Relaxed structures: Co4InBi

Hydrostatic pressure was applied to Co4InBi. The atoms and the lattice relaxed at each pressure.

Co4InBi (P-6m2), spin-polarized, unstable to distortion according to a learned potential, relaxed in PBEsol (GPAW):
{"group": "P-6m2", "cell": {"a": 4.318, "c": 5.199}, "sites": [["Bi", "1c", "1/3", "2/3", 0], ["Co", "1a", 0, 0, 0], ["Co", "1d", "1/3", "2/3", 0.5], ["Co", "2i", "2/3", "1/3", 0.2662], ["In", "1b", 0, 0, 0.5]]}

Co4InBi (P-6m2), at 3 GPa, spin-polarized, relaxed in PBEsol (GPAW):
{"group": "P-6m2", "cell": {"a": 4.287, "c": 5.163}, "sites": [["Bi", "1c", "1/3", "2/3", 0], ["Co", "1a", 0, 0, 0], ["Co", "1d", "1/3", "2/3", 0.5], ["Co", "2i", "2/3", "1/3", 0.2635], ["In", "1b", 0, 0, 0.5]]}

Co4InBi (P-6m2), at 6 GPa, spin-polarized, relaxed in PBEsol (GPAW):
{"group": "P-6m2", "cell": {"a": 4.257, "c": 5.133}, "sites": [["Bi", "1c", "1/3", "2/3", 0], ["Co", "1a", 0, 0, 0], ["Co", "1d", "1/3", "2/3", 0.5], ["Co", "2i", "2/3", "1/3", 0.2612], ["In", "1b", 0, 0, 0.5]]}

Co4InBi (P-6m2), at 12 GPa, spin-polarized, relaxed in PBEsol (GPAW) (doubtful):
{"group": "P-6m2", "cell": {"a": 4.213, "c": 5.079}, "sites": [["Bi", "1c", "1/3", "2/3", 0], ["Co", "1a", 0, 0, 0], ["Co", "1d", "1/3", "2/3", 0.5], ["Co", "2i", "2/3", "1/3", 0.2596], ["In", "1b", 0, 0, 0.5]]}
